La3YAg4O4 (I4mm)

This crystal was modelled from LaAgO (P4/nmm) by replacing 25% of the La by Y in an ordered pattern.

Method
VASP relaxed the cell in r2SCAN, with PBE PAW potentials (O, Y_sv, Ag, La), a 520 eV cutoff, Gaussian smearing of 0.1 eV. A copy was also relaxed with PBEsol (VASP) and the machine-learned potential SevenNet-l3i5.

Computing times, on virtual CPUs of a shared Intel Xeon server
Method | k-points | One run
r2SCAN (VASP) | 6×6×6 | 4.2 min on 6 CPUs
PBEsol (VASP) | 6×6×6 | 3 min on 6 CPUs
r2SCAN-L (VASP) | 6×6×6 | 46 min on 2 CPUs
SevenNet-l3i5 | n/a | under 1 s on 1 CPU
One run is the wall time to compute the 12-atom cell from scratch, at fixed geometry with those k-points, plus any analysis of its bands, orbitals and charges, which differs between methods.

The density of states is a broadened average over interpolated bands, and can be 20% or more from the value at the Fermi level itself.

Properties
Formation energy (eV/atom): r2SCAN gives −2.177, PBEsol gives −2.025, SevenNet-l3i5 gives −1.907
Volume per atom (Å³): r2SCAN gives 20.54, PBEsol gives 19.82, SevenNet-l3i5 gives 21.85
Density of states within 0.4 eV of E_F (states/eV per atom): r2SCAN gives 0.21, PBEsol gives 0.22

It has no band gap in r2SCAN.

Stability
At 0 K, SevenNet-l3i5 finds a vibration that is very soft or unstable. Its r2SCAN energy of mixing from LaAgO and YAgO in the P4/nmm structure is +5 meV/atom.

Structure
The crystal is tetragonal (I4mm). Its primitive cell in fractional coordinates:
a, b, c = 5.641, 5.641, 8.713 Å; α, β, γ = 108.89°, 108.89°, 90°
O 0.999 0.999 0.993
O 0.494 0.494 0.993
O 0.999 0.494 0.993
O 0.494 0.999 0.993
Ag 0.983 0.983 0.466
Ag 0.4619 0.4619 0.4239
Ag 0.5333 0.0333 0.5667
Ag 0.0333 0.5333 0.5667
Y 0.18 0.18 0.86
La 0.6665 0.6665 0.833
La 0.3279 0.8279 0.1558
La 0.8279 0.3279 0.1558